Relaxed structures: Hf2Pt2AlSb

Films of Hf2Pt2AlSb with (110) faces were cut to different thicknesses. Each has the bulk's composition, and bare surfaces. Indices refer to the conventional cell of the ordered crystal (I-42d). The in-plane lattice was held at the bulk's, and all atoms relaxed.

The (110) surface of Hf2Pt2AlSb (I-42d), 4.4 Å film, relaxed in r2SCAN:
12
Lattice="7.6731 -0.0043 0 -2.551 7.2366 0 0 0 15.2949" pbc="T T F"
Sb -1.22 3.56 6.257
Hf 1.273 1.782 6.566
Al 3.674 0.123 6.714
Hf 3.981 5.368 6.717
Pt -1.218 6.353 6.664
Pt 3.759 2.705 6.764
Pt 2.483 6.324 8.531
Hf 5.256 1.75 8.578
Pt 0.058 2.735 8.631
Al 2.399 3.742 8.581
Hf -0.003 5.4 8.729
Sb -2.495 7.178 9.038

The (110) surface of Hf2Pt2AlSb (I-42d), 4.4 Å film, relaxed in PBEsol:
12
Lattice="7.6329 -0.0022 0 -2.5357 7.1994 0 0 0 15.2949" pbc="T T F"
Sb -1.209 3.547 6.271
Hf 1.264 1.775 6.569
Al 3.666 0.113 6.712
Pt 3.75 2.693 6.74
Hf 3.945 5.352 6.715
Pt -1.214 6.314 6.668
Hf 5.213 1.752 8.58
Pt 0.053 2.714 8.627
Al 2.398 3.712 8.583
Pt 2.482 6.293 8.555
Hf -0.004 5.375 8.726
Sb -2.477 7.147 9.024

The (110) surface of Hf2Pt2AlSb (I-42d), 6.6 Å film, relaxed in r2SCAN:
18
Lattice="7.6731 -0.0043 0 -2.551 7.2366 0 0 0 17.4991" pbc="T T F"
Sb -1.196 3.592 6.334
Hf 1.277 1.872 6.569
Hf 3.926 5.335 6.632
Al 3.652 0.147 6.718
Pt 3.771 2.701 6.707
Pt -1.218 6.396 6.652
Pt 2.569 6.257 8.641
Sb 7.67 -0.002 8.75
Hf 5.134 1.794 8.75
Al 2.588 3.597 8.75
Hf 0.079 5.374 8.75
Pt 0.073 2.732 8.858
Pt 3.826 2.778 10.792
Al 6.196 3.739 10.781
Pt -1.316 6.258 10.847
Hf 1.393 1.758 10.867
Hf 3.781 5.407 10.93
Sb 1.336 7.168 11.166

The (110) surface of Hf2Pt2AlSb (I-42d), 6.6 Å film, relaxed in PBEsol:
18
Lattice="7.6329 -0.0022 0 -2.5357 7.1994 0 0 0 17.4991" pbc="T T F"
Sb -1.192 3.571 6.351
Hf 1.267 1.86 6.579
Hf 3.903 5.314 6.637
Pt -1.211 6.354 6.649
Al 3.642 0.141 6.719
Pt 3.759 2.688 6.706
Pt 2.554 6.23 8.646
Sb 0.001 0 8.75
Hf 5.104 1.789 8.75
Al 2.574 3.58 8.75
Hf 0.071 5.354 8.75
Pt 0.068 2.72 8.853
Pt 3.809 2.759 10.793
Al 6.173 3.715 10.78
Hf 1.38 1.752 10.862
Hf 3.764 5.384 10.92
Pt -1.299 6.23 10.85
Sb 1.333 7.136 11.149

The (110) surface of Hf2Pt2AlSb (I-42d), 8.8 Å film, relaxed in r2SCAN:
24
Lattice="7.6731 -0.0043 0 -2.551 7.2366 0 0 0 19.7032" pbc="T T F"
Sb -1.2 3.585 6.306
Hf 1.288 1.85 6.53
Hf 3.904 5.34 6.621
Al 3.64 0.143 6.747
Pt 3.768 2.711 6.707
Pt -1.253 6.385 6.699
Pt 2.553 6.25 8.647
Hf 5.149 1.854 8.731
Al 2.565 3.587 8.748
Hf 0.033 5.339 8.749
Sb 7.654 0.004 8.804
Pt 0.07 2.732 8.793
Sb 3.818 0.006 10.899
Pt 3.906 2.73 10.91
Hf 1.313 1.856 10.973
Al 6.401 3.584 10.955
Hf 3.869 5.337 10.954
Pt -1.283 6.252 11.056
Al 7.477 0.141 12.956
Pt -0.069 2.713 12.996
Pt 2.583 6.382 13.004
Hf 0.068 5.342 13.082
Hf 5.125 1.848 13.173
Sb 2.637 3.583 13.397

The (110) surface of Hf2Pt2AlSb (I-42d), 8.8 Å film, relaxed in PBEsol:
24
Lattice="7.6329 -0.0022 0 -2.5357 7.1994 0 0 0 19.7032" pbc="T T F"
Sb -1.196 3.567 6.325
Hf 1.278 1.843 6.545
Hf 3.885 5.316 6.631
Pt 3.759 2.695 6.713
Pt -1.245 6.347 6.697
Al 3.627 0.138 6.755
Hf 5.124 1.842 8.741
Pt 2.54 6.222 8.655
Sb 7.618 0.005 8.808
Pt 0.066 2.721 8.79
Al 2.554 3.569 8.757
Hf 0.025 5.32 8.756
Sb 3.802 0.006 10.895
Pt 3.882 2.72 10.913
Al 6.37 3.568 10.946
Hf 3.842 5.319 10.947
Hf 1.307 1.843 10.962
Pt -1.276 6.223 11.049
Al 7.444 0.137 12.949
Pt -0.058 2.696 12.99
Pt 2.572 6.346 13.007
Hf 0.068 5.317 13.072
Hf 5.094 1.842 13.158
Sb 2.62 3.566 13.378

The (110) surface of Hf2Pt2AlSb (I-42d), 8.8 Å film, relaxed in r2SCAN+D3(BJ):
24
Lattice="7.641 -0.0033 0 -2.5394 7.2067 0 0 0 19.7032" pbc="T T F"
Sb -1.194 3.569 6.311
Hf 1.28 1.844 6.53
Hf 3.878 5.328 6.611
Al 3.629 0.14 6.746
Pt 3.757 2.702 6.705
Pt -1.249 6.355 6.695
Hf 5.128 1.846 8.731
Al 2.557 3.571 8.749
Pt 2.546 6.224 8.651
Sb 7.627 0.002 8.805
Pt 0.071 2.719 8.795
Hf 0.03 5.319 8.75
Sb 3.806 0.003 10.898
Pt 3.891 2.717 10.908
Hf 1.308 1.847 10.972
Al 6.378 3.57 10.954
Hf 3.851 5.317 10.953
Pt -1.275 6.226 11.052
Al 7.449 0.139 12.957
Pt -0.064 2.704 12.999
Pt 2.571 6.354 13.008
Hf 0.057 5.329 13.092
Hf 5.1 1.843 13.174
Sb 2.627 3.567 13.393
